YbCuIn5 (P4/mmm)

This crystal was derived from YbCoIn5 (P4/mmm) by replacing Co by Cu.

Method
Structure relaxed by PBEsol in the program VASP. Relaxed separately: the machine-learned potential MACE-MPA-0 and r2SCAN (VASP).

Computing times, on virtual CPUs of a shared Intel Xeon server
Method | k-points | One run
PBEsol (VASP) | 9×9×5 | 2.3 min on 2 CPUs
r2SCAN (VASP) | 9×9×5 | 1.8 min on 12 CPUs
SCAN+rVV10 (VASP) | 9×9×5 | 23 min on 2 CPUs
HSE06 (VASP) | 8×8×4 | 13 min on 16 CPUs
MACE-MPA-0 | n/a | under 1 s on 1 CPU
One run is the wall time to compute the 7-atom cell from scratch, at fixed geometry with those k-points, plus any analysis of its bands, orbitals and charges, which differs between methods. HSE06 (VASP) takes its exact exchange from every second k-point along each axis.

PBEsol: The 4f electrons are frozen in the core as in Yb2+, so there are no 4f levels or moments. r2SCAN: The 4f electrons are frozen in the core as in Yb2+, so there are no 4f levels or moments. PBEsol (VASP): With the Yb_2 pseudopotential, volumes can be far from those in all-electron runs with the same functional: YbO's is 5% smaller and YbF2's over 10% smaller, while YbS's is 4% larger. r2SCAN (VASP): With the Yb_2 pseudopotential, volumes can be far from those in all-electron runs with the same functional: YbO's is 5% smaller and YbF2's over 10% smaller, while YbS's is 4% larger. The density of states is a broadened average over interpolated bands, and can be 20% or more from the value at the Fermi level itself.

Structure
data_YbCuIn5
_symmetry_space_group_name_H-M 'P4/mmm'
_symmetry_Int_Tables_number 123
_cell_length_a 4.639
_cell_length_b 4.639
_cell_length_c 7.302
_cell_angle_alpha 90
_cell_angle_beta 90
_cell_angle_gamma 90
loop_
_atom_site_label
_atom_site_fract_x
_atom_site_fract_y
_atom_site_fract_z
Cu1 0 0 0.5
In1 0.5 0.5 0
In2 0 0.5 0.2963
Yb1 0 0 0

Properties
Property | PBEsol | MACE-MPA-0 | r2SCAN
Formation energy (eV/atom) | −0.257 | −0.222 | −0.310
Volume per atom (Å³) | 22.45 | 23.92 | 23.05
Bulk modulus (GPa) | n/a | 47 | n/a
Density of states at E_F (states/eV per atom) | 0.37 | n/a | 0.35

It has no band gap in PBEsol. It has none in HSE06 either. In ABINIT, PBEsol gives a density of states at E_F of 0.51 states/eV per atom. With 12×12×7 k-points in place of 9×9×5, PBEsol gives a density of states at E_F of 0.40 states/eV per atom.

Stability
At 0 K, MACE-MPA-0 finds no imaginary vibration in a supercell of 56 atoms.